Relaxed structures: Cd3ZnS3Te

In Cd3ZnS3Te, every Cd atom was replaced by Be, Mg, Hg or Pb. Each began in the structure of Cd3ZnS3Te, and the atoms and the lattice relaxed within its symmetry.

Cd3ZnS3Te (R3m), relaxed in PBEsol+U (VASP):
{"group": "R3m", "cell": {"a": 8.256, "c": 10.275}, "sites": [["Cd", "9b", 0.0164, 0.5082, 0.9923], ["S", "9b", 0.0187, 0.5093, 0.7462], ["Te", "3a", 0, 0, 0.7662], ["Zn", "3a", 0, 0, 0.0183]]}

Cd3ZnS3Te (R3m), relaxed in HISS (our DFT code):
{"group": "R3m", "cell": {"a": 8.318, "c": 10.317}, "sites": [["Cd", "9b", 0.0173, 0.5086, 0.9932], ["S", "9b", 0.0163, 0.5081, 0.7471], ["Te", "3a", 0, 0, 0.7631], ["Zn", "3a", 0, 0, 0.0161]]}

Cd3ZnS3Te (R3m), relaxed in BLYP (SIESTA):
{"group": "R3m", "cell": {"a": 8.638, "c": 10.713}, "sites": [["Cd", "9b", 0.0158, 0.5079, 0.9934], ["S", "9b", 0.0155, 0.5078, 0.7472], ["Te", "3a", 0, 0, 0.7625], ["Zn", "3a", 0, 0, 0.0158]]}

Be3ZnS3Te (R3m), relaxed in HSE06 (our DFT code):
{"group": "R3m", "cell": {"a": 7.362, "c": 8.979}, "sites": [["Be", "9b", 0.021, 0.5105, 0.9953], ["S", "9b", 0.1765, 0.353, 0.0856], ["Te", "3a", 0, 0, 0.7393], ["Zn", "3a", 0, 0, 0.0178]]}

Be3ZnS3Te (R3m), relaxed in PBEsol (our DFT code):
{"group": "R3m", "cell": {"a": 7.315, "c": 8.926}, "sites": [["Be", "9b", 0.0215, 0.5108, 0.9949], ["S", "9b", 0.176, 0.352, 0.0859], ["Te", "3a", 0, 0, 0.7397], ["Zn", "3a", 0, 0, 0.0181]]}

Be3ZnS3Te (R3m), relaxed in r2SCAN (our DFT code):
{"group": "R3m", "cell": {"a": 7.369, "c": 8.996}, "sites": [["Be", "9b", 0.0212, 0.5106, 0.9953], ["S", "9b", 0.1758, 0.3515, 0.0855], ["Te", "3a", 0, 0, 0.74], ["Zn", "3a", 0, 0, 0.0174]]}

Be3ZnS3Te (R3m), relaxed in PBEsol+U (VASP):
{"group": "R3m", "cell": {"a": 7.306, "c": 8.917}, "sites": [["Be", "9b", 0.0216, 0.5108, 0.9947], ["S", "9b", 0.1753, 0.3505, 0.0854], ["Te", "3a", 0, 0, 0.7408], ["Zn", "3a", 0, 0, 0.0186]]}

Be3ZnS3Te (R3m), relaxed in r2SCAN+rVV10 (our DFT code):
{"group": "R3m", "cell": {"a": 7.347, "c": 8.966}, "sites": [["Be", "9b", 0.0212, 0.5106, 0.9951], ["S", "9b", 0.1758, 0.3516, 0.0855], ["Te", "3a", 0, 0, 0.7402], ["Zn", "3a", 0, 0, 0.0179]]}

Be3ZnS3Te (R3m), relaxed in HISS (our DFT code):
{"group": "R3m", "cell": {"a": 7.341, "c": 8.963}, "sites": [["Be", "9b", 0.0211, 0.5106, 0.9954], ["S", "9b", 0.176, 0.3521, 0.0856], ["Te", "3a", 0, 0, 0.7396], ["Zn", "3a", 0, 0, 0.0174]]}

Mg3ZnS3Te (R3m), relaxed in PBEsol (our DFT code):
{"group": "R3m", "cell": {"a": 8.135, "c": 10.043}, "sites": [["Mg", "9b", 0.0225, 0.5113, 0.9938], ["S", "9b", 0.0104, 0.5052, 0.7489], ["Te", "3a", 0, 0, 0.7579], ["Zn", "3a", 0, 0, 0.0141]]}

Mg3ZnS3Te (R3m), relaxed in r2SCAN (our DFT code):
{"group": "R3m", "cell": {"a": 8.172, "c": 10.065}, "sites": [["Mg", "9b", 0.0225, 0.5112, 0.994], ["S", "9b", 0.009, 0.5045, 0.7492], ["Te", "3a", 0, 0, 0.7568], ["Zn", "3a", 0, 0, 0.0136]]}

Mg3ZnS3Te (R3m), relaxed in PBEsol+U (VASP):
{"group": "R3m", "cell": {"a": 8.115, "c": 10.034}, "sites": [["Mg", "9b", 0.0224, 0.5112, 0.9935], ["S", "9b", 0.0119, 0.506, 0.7485], ["Te", "3a", 0, 0, 0.7592], ["Zn", "3a", 0, 0, 0.0147]]}

Mg3ZnS3Te (R3m), relaxed in r2SCAN+rVV10 (our DFT code):
{"group": "R3m", "cell": {"a": 8.144, "c": 10.034}, "sites": [["Mg", "9b", 0.0227, 0.5113, 0.994], ["S", "9b", 0.0091, 0.5046, 0.7491], ["Te", "3a", 0, 0, 0.7568], ["Zn", "3a", 0, 0, 0.0137]]}

Mg3ZnS3Te (R3m), relaxed in HISS (our DFT code):
{"group": "R3m", "cell": {"a": 8.154, "c": 10.048}, "sites": [["Mg", "9b", 0.0223, 0.5111, 0.994], ["S", "9b", 0.0086, 0.5043, 0.7492], ["Te", "3a", 0, 0, 0.7568], ["Zn", "3a", 0, 0, 0.0137]]}

Hg3ZnS3Te (R3m), relaxed in PBEsol (our DFT code):
{"group": "R3m", "cell": {"a": 8.286, "c": 10.396}, "sites": [["Hg", "9b", 0.0076, 0.5038, 0.9878], ["S", "9b", 0.017, 0.5085, 0.7461], ["Te", "3a", 0, 0, 0.7728], ["Zn", "3a", 0, 0, 0.0255]]}

Hg3ZnS3Te (R3m), relaxed in PBEsol+U (VASP):
{"group": "R3m", "cell": {"a": 8.28, "c": 10.397}, "sites": [["Hg", "9b", 0.0055, 0.5027, 0.987], ["S", "9b", 0.0186, 0.5093, 0.7453], ["Te", "3a", 0, 0, 0.7752], ["Zn", "3a", 0, 0, 0.0279]]}

Hg3ZnS3Te (R3m), relaxed in r2SCAN+rVV10 (our DFT code):
{"group": "R3m", "cell": {"a": 8.289, "c": 10.47}, "sites": [["Hg", "9b", 0.0032, 0.5016, 0.9856], ["S", "9b", 0.0167, 0.5084, 0.7461], ["Te", "3a", 0, 0, 0.7762], ["Zn", "3a", 0, 0, 0.0287]]}

Hg3ZnS3Te (R3m), relaxed in HISS (our DFT code):
{"group": "R3m", "cell": {"a": 8.32, "c": 10.395}, "sites": [["Hg", "9b", 0.0081, 0.504, 0.989], ["S", "9b", 0.0162, 0.5081, 0.7467], ["Te", "3a", 0, 0, 0.7696], ["Zn", "3a", 0, 0, 0.0234]]}

Pb3ZnS3Te (R3m), relaxed in PBEsol (our DFT code):
{"group": "R3m", "cell": {"a": 9.615, "c": 8.252}, "sites": [["Pb", "9b", 0.0346, 0.5173, 0.0517], ["S", "9b", 0.0618, 0.5309, 0.7241], ["Te", "3a", 0, 0, 0.6624], ["Zn", "3a", 0, 0, 0.0102]]}

Pb3ZnS3Te (R3m), relaxed in r2SCAN (our DFT code):
{"group": "R3m", "cell": {"a": 9.689, "c": 8.548}, "sites": [["Pb", "9b", 0.0362, 0.5181, 0.0438], ["S", "9b", 0.0633, 0.5316, 0.7289], ["Te", "3a", 0, 0, 0.6742], ["Zn", "3a", 0, 0, 0.0078]]}

Pb3ZnS3Te (R3m), relaxed in PBEsol+U (VASP):
{"group": "R3m", "cell": {"a": 9.597, "c": 8.24}, "sites": [["Pb", "9b", 0.0353, 0.5177, 0.0518], ["S", "9b", 0.0634, 0.5317, 0.7236], ["Te", "3a", 0, 0, 0.6631], ["Zn", "3a", 0, 0, 0.0108]]}

Pb3ZnS3Te (R3m), relaxed in r2SCAN+rVV10 (our DFT code):
{"group": "R3m", "cell": {"a": 9.664, "c": 8.328}, "sites": [["Pb", "9b", 0.0346, 0.5173, 0.0495], ["S", "9b", 0.0628, 0.5314, 0.7253], ["Te", "3a", 0, 0, 0.6661], ["Zn", "3a", 0, 0, 0.0095]]}

Pb3ZnS3Te (R3m), relaxed in HISS (our DFT code):
{"group": "R3m", "cell": {"a": 9.658, "c": 8.581}, "sites": [["Pb", "9b", 0.0353, 0.5177, 0.0405], ["S", "9b", 0.0625, 0.5313, 0.7314], ["Te", "3a", 0, 0, 0.6764], ["Zn", "3a", 0, 0, 0.0076]]}

Pb3ZnS3Te (R3m), relaxed in BLYP (SIESTA) (doubtful: it relaxed to a cell whose proportions differ from the given one's by over 8%):
{"group": "R3m", "cell": {"a": 9.922, "c": 9.623}, "sites": [["Pb", "9b", 0.0369, 0.5185, 0.0244], ["S", "9b", 0.0585, 0.5292, 0.7367], ["Te", "3a", 0, 0, 0.7086], ["Zn", "3a", 0, 0, 0.0083]]}

Mg3ZnS3Te (R3m), held on the lattice of Cd3ZnS3Te, relaxed in HSE06 (our DFT code):
{"group": "R3m", "cell": {"a": 8.367, "c": 10.377}, "sites": [["Mg", "9b", 0.0207, 0.5104, 0.9937], ["S", "9b", 0.0075, 0.5038, 0.7495], ["Te", "3a", 0, 0, 0.7576], ["Zn", "3a", 0, 0, 0.013]]}

Mg3ZnS3Te (R3m), held on the lattice of Cd3ZnS3Te, relaxed in PBEsol (our DFT code):
{"group": "R3m", "cell": {"a": 8.268, "c": 10.272}, "sites": [["Mg", "9b", 0.0211, 0.5106, 0.9932], ["S", "9b", 0.0103, 0.5051, 0.7489], ["Te", "3a", 0, 0, 0.7595], ["Zn", "3a", 0, 0, 0.014]]}

Mg3ZnS3Te (R3m), held on the lattice of Cd3ZnS3Te, relaxed in r2SCAN (our DFT code):
{"group": "R3m", "cell": {"a": 8.342, "c": 10.363}, "sites": [["Mg", "9b", 0.0208, 0.5104, 0.9934], ["S", "9b", 0.0086, 0.5043, 0.7493], ["Te", "3a", 0, 0, 0.7586], ["Zn", "3a", 0, 0, 0.0132]]}

Mg3ZnS3Te (R3m), held on the lattice of Cd3ZnS3Te, relaxed in PBEsol+U (VASP):
{"group": "R3m", "cell": {"a": 8.255, "c": 10.276}, "sites": [["Mg", "9b", 0.021, 0.5105, 0.9931], ["S", "9b", 0.0117, 0.5059, 0.7487], ["Te", "3a", 0, 0, 0.7605], ["Zn", "3a", 0, 0, 0.0143]]}

Mg3ZnS3Te (R3m), held on the lattice of Cd3ZnS3Te, relaxed in r2SCAN+rVV10 (our DFT code):
{"group": "R3m", "cell": {"a": 8.299, "c": 10.316}, "sites": [["Mg", "9b", 0.021, 0.5105, 0.9933], ["S", "9b", 0.0088, 0.5044, 0.7493], ["Te", "3a", 0, 0, 0.7587], ["Zn", "3a", 0, 0, 0.0134]]}

Mg3ZnS3Te (R3m), held on the lattice of Cd3ZnS3Te, relaxed in HISS (our DFT code):
{"group": "R3m", "cell": {"a": 8.318, "c": 10.317}, "sites": [["Mg", "9b", 0.0208, 0.5104, 0.9935], ["S", "9b", 0.0085, 0.5042, 0.7493], ["Te", "3a", 0, 0, 0.7582], ["Zn", "3a", 0, 0, 0.0133]]}
